Computed properties of Ta3Nb4CN6 (P3m1)

The starting structure is that of NbN (P-6m2), with 1/7 of the N replaced by C and 3/7 of the Nb replaced by Ta in one ordered arrangement.

Method
The geometry is from r2SCAN (our DFT code, 500 eV cutoff) under symmetry constraints. Values from PBEsol (our DFT code), the machine-learned potential PET-OMat-S and the hybrid HSE12s (our DFT code) follow a separate relaxation.

Computing times, on virtual CPUs of a shared AMD EPYC server
Method | k-points | One run
r2SCAN (our DFT code) | 12×12×2 | 97 s on 1 CPU
r2SCAN (VASP) | 12×12×2 | not given
PBEsol (our DFT code) | 12×12×2 | 41 s on 1 CPU
LAK (VASP) | 12×12×2 | not given
HSE12s (our DFT code) | 11×11×2 | 86 s on 6 CPUs
HSE06 (our DFT code) | 11×11×2 | 71 s on 6 CPUs
PET-OMat-S | n/a | under 1 s on 1 CPU
One run is the wall time to compute the 14-atom cell from scratch, at fixed geometry with those k-points, plus any analysis of its bands, orbitals and charges, which differs between methods.

The formation energy's elemental references include diamond-cubic C. HSE12s tends to make a metal's bands too wide and its moments too large, so a GGA is often nearer to measurement. HSE12s is a refit of the screened hybrid HSE06, with more exact exchange of half the range. The density of states is a broadened average over interpolated bands, and can be 20% or more from the value at the Fermi level itself.

Structure
The crystal is trigonal (P3m1). Its primitive cell in extended XYZ format, in Å:
14
Lattice="2.9596 0 0 -1.4798 2.5631 0 0 0 20.1325" pbc="T T T"
C 0 1.709 5.753
N 0 1.709 0.003
N 0 1.709 2.826
N 0 1.709 8.666
N 0 1.709 11.527
N 0 1.709 14.382
N 0 1.709 17.24
Nb 1.48 0.854 4.332
Nb 1.48 0.854 7.175
Nb 1.48 0.854 10.063
Nb 1.48 0.854 18.695
Ta 1.48 0.854 1.439
Ta 1.48 0.854 12.939
Ta 1.48 0.854 15.819

Properties
Formation energy (eV/atom): r2SCAN gives −1.194, PBEsol gives −1.188, PET-OMat-S gives −1.053
Bulk modulus (GPa): PBEsol gives 339, PET-OMat-S gives 320
Density of states within 0.4 eV of E_F (states/eV per atom): r2SCAN gives 0.25, PBEsol gives 0.26, HSE12s gives 0.20
Shear modulus (GPa): PBEsol gives 223, PET-OMat-S gives 205

GAM in the program VASP disagrees on the formation energy, giving −0.363 eV/atom.

Stability
At 0 K, PBEsol finds no imaginary vibration at the zone centre.